Tetragonal CoPt2Si6 from first principles

CoPt2Si6 was derived from CoNi2Si6 (I4/mmm; itself made from NiSi2 by substitution) by replacing Ni by Pt.

Structure relaxed by PBE in the program Quantum ESPRESSO. Relaxed separately: the machine-learned potential PET-OMat-S.

Computing times, on virtual CPUs of a shared server
Method | k-points | One run
PBE (Quantum ESPRESSO) | 9×9×9 | 1.9 min on 8 CPUs
SCAN (VASP) | 9×9×9 | not given
PET-OMat-S | n/a | under 1 s on 1 CPU
One run is the wall time to compute the 9-atom cell from scratch, at fixed geometry with those k-points, plus any analysis of its bands, orbitals and charges, which differs between methods.

The density of states is a broadened average over interpolated bands, and can be 20% or more from the value at the Fermi level itself. The properties listed below are for a state with no moment on Co.

The crystal is tetragonal (I4/mmm). Its primitive cell in JSON:
{"lattice_angstrom": [[0.0, -3.9185, 0.0], [-3.9185, 0.0, 0.0], [1.9593, -1.9593, -8.8255]], "species": ["Si", "Si", "Si", "Si", "Si", "Si", "Co", "Pt", "Pt"], "fractional": [[0.9266, 0.5734, 0.1467], [0.75, 0.75, 0.5], [0.25, 0.25, 0.5], [0.0734, 0.4266, 0.8533], [0.5734, 0.9266, 0.8533], [0.4266, 0.0734, 0.1467], [0.0, 0.0, 0.0], [0.3379, 0.6621, 0.3242], [0.6621, 0.3379, 0.6758]]}

Property | Method and value
Formation energy (eV/atom) | PBE gives −0.444, PET-OMat-S gives −0.441
Volume per atom (Å³) | PBE gives 15.06, PET-OMat-S gives 15.06
Bulk modulus (GPa) | PET-OMat-S gives 149
Density of states at E_F (states/eV per atom) | PBE gives 0.17
Shear modulus (GPa) | PET-OMat-S gives 25
Highest phonon at Γ (cm⁻¹) | PET-OMat-S gives 399

It has no band gap in PBE. Local-orbital PBE in the program CP2K disagrees on the shear modulus, giving 43 GPa.

At 0 K, local-orbital PBE in the program CP2K finds no imaginary vibration at the zone centre.